Relaxed structures: IrNi5Cu2Al8

A uniaxial stress strained IrNi5Cu2Al8 along [100]. Positive strain is tensile. The atoms and the rest of the lattice relaxed, so that the only stress is the imposed one.

IrNi5Cu2Al8 (Cmmm), -2.4% uniaxial strain along [100], relaxed in PBEsol (VASP):
{"group": "Cmmm", "cell": {"a": 5.688, "b": 8.294, "c": 8.28}, "sites": [["Al", "4e", 0.25, 0.25, 0], ["Al", "4f", 0.25, 0.25, 0.5], ["Al", "8o", 0.2433, 0.5, 0.2455], ["Cu", "2a", 0, 0, 0], ["Cu", "2c", 0, 0.5, 0.5], ["Ir", "2d", 0, 0, 0.5], ["Ni", "2b", 0, 0.5, 0], ["Ni", "8n", 0, 0.2457, 0.2491]]}

IrNi5Cu2Al8 (Cmmm), -1.2% uniaxial strain along [100], relaxed in PBEsol (VASP):
{"group": "Cmmm", "cell": {"a": 5.758, "b": 8.254, "c": 8.24}, "sites": [["Al", "4e", 0.25, 0.25, 0], ["Al", "4f", 0.25, 0.25, 0.5], ["Al", "8o", 0.2428, 0.5, 0.2457], ["Cu", "2a", 0, 0, 0], ["Cu", "2c", 0, 0.5, 0.5], ["Ir", "2d", 0, 0, 0.5], ["Ni", "2b", 0, 0.5, 0], ["Ni", "8n", 0, 0.2456, 0.2491]]}

IrNi5Cu2Al8 (Cmmm), +1.2% uniaxial strain along [100], relaxed in PBEsol (VASP):
{"group": "Cmmm", "cell": {"a": 5.897, "b": 8.168, "c": 8.157}, "sites": [["Al", "4e", 0.25, 0.25, 0], ["Al", "4f", 0.25, 0.25, 0.5], ["Al", "8o", 0.2423, 0.5, 0.2458], ["Cu", "2a", 0, 0, 0], ["Cu", "2c", 0, 0.5, 0.5], ["Ir", "2d", 0, 0, 0.5], ["Ni", "2b", 0, 0.5, 0], ["Ni", "8n", 0, 0.2456, 0.2493]]}

IrNi5Cu2Al8 (Cmmm), +2.4% uniaxial strain along [100], relaxed in PBEsol (VASP):
{"group": "Cmmm", "cell": {"a": 5.967, "b": 8.125, "c": 8.116}, "sites": [["Al", "4e", 0.25, 0.25, 0], ["Al", "4f", 0.25, 0.25, 0.5], ["Al", "8o", 0.2423, 0.5, 0.2458], ["Cu", "2a", 0, 0, 0], ["Cu", "2c", 0, 0.5, 0.5], ["Ir", "2d", 0, 0, 0.5], ["Ni", "2b", 0, 0.5, 0], ["Ni", "8n", 0, 0.2457, 0.2494]]}

IrNi5Cu2Al8 (Cmmm), +2.4% uniaxial strain along [100], other dimensions held, relaxed in PBEsol (VASP):
{"group": "Cmmm", "cell": {"a": 5.967, "b": 8.213, "c": 8.199}, "sites": [["Al", "4e", 0.25, 0.25, 0], ["Al", "4f", 0.25, 0.25, 0.5], ["Al", "8o", 0.2425, 0.5, 0.2461], ["Cu", "2a", 0, 0, 0], ["Cu", "2c", 0, 0.5, 0.5], ["Ir", "2d", 0, 0, 0.5], ["Ni", "2b", 0, 0.5, 0], ["Ni", "8n", 0, 0.2456, 0.2494]]}
